Monoclinic MnRhCl6 from first principles

The starting structure is a calculated one from the Open Quantum Materials Database.

VASP relaxed the cell in r2SCAN+rVV10, with PBE PAW potentials (Cl, Mn_pv, Rh_pv), a 500 eV cutoff, Gaussian smearing of 0.02 eV. That geometry also served for G0W0@r2SCAN (VASP) and PBEsol+SOC (VASP). A copy was also relaxed with rev-vdW-DF2 (VASP).

Computing times, on virtual CPUs of a shared Intel Xeon server
Method | k-points | One run
r2SCAN+rVV10 (VASP) | 5×5×5 | not given
rev-vdW-DF2 (VASP) | 5×5×5 | not given
PBEsol+SOC (VASP) | 5×5×5 | not given
r2SCAN (VASP) | 5×5×5 | not given
MS-PBEl (VASP) | 5×5×5 | not given
HSE06 (Quantum ESPRESSO) | 3×3×3 | 19 min on 16 CPUs
G0W0@r2SCAN (VASP) | 4×4×4 | not given
PBEsol+DMFT (w2dynamics) | 6×6×6 | not given
One run is the wall time to compute the 8-atom cell from scratch, at fixed geometry with those k-points, plus any analysis of its bands, orbitals and charges, which differs between methods. DMFT's k-points and times are for primitive cells, which can have fewer atoms, and one run covers its bands and all the iterations of its loop.

The G0W0@r2SCAN gap is rough, as its basis and k-mesh aren't fully converged. The formation energy's elemental references include antiferromagnetic fcc Mn. The spins were started parallel, and another order may lie lower.

The crystal is monoclinic (C2). Its primitive cell in fractional coordinates:
a, b, c = 5.947, 5.947, 6.09 Å; α, β, γ = 100.05°, 100.05°, 118.76°
Cl 0.0598 0.3905 0.2382
Cl 0.6095 0.9402 0.7618
Cl 0.9058 0.5898 0.7789
Cl 0.4102 0.0942 0.2211
Cl 0.7502 0.7303 0.2441
Cl 0.2697 0.2498 0.7559
Mn 0.9976 0.0024 0
Rh 0.6654 0.3346 0

Mn has 6 Cl at 2.32 to 2.51 Å; Rh has 6 Cl at 2.32 to 2.37 Å.

Band gap (eV): r2SCAN+rVV10 gives 0.20, G0W0@r2SCAN gives 1.59, rev-vdW-DF2 gives 0.05, PBEsol+SOC gives 0.00
Formation energy (eV/atom): r2SCAN+rVV10 gives −1.147, rev-vdW-DF2 gives −0.939
Spin moment per atom (μB): r2SCAN+rVV10 gives 0.50, rev-vdW-DF2 gives 0.50, PBEsol+SOC gives 0.50
Volume per atom (Å³): r2SCAN+rVV10 gives 22.17, rev-vdW-DF2 gives 22.16

The r2SCAN+rVV10 gap is so narrow that the bands may be crossed or inverted. Dynamical mean-field theory (PBEsol+DMFT in w2dynamics; U = 6.8 eV and J = 0.76 eV on Mn d; U = 4.5 eV and J = 0.67 eV on Rh d; a static U of 4 eV on Cl p) describes the paramagnet at 600 K. Such results depend on U and J, and a gap is typically 0.6 eV off. The paramagnet is an insulator, whose states are 49% Mn and Rh d just below the gap and 57% just above. It has a gap of about 0.7 eV and unscreened d moments of up to 4.1 μB.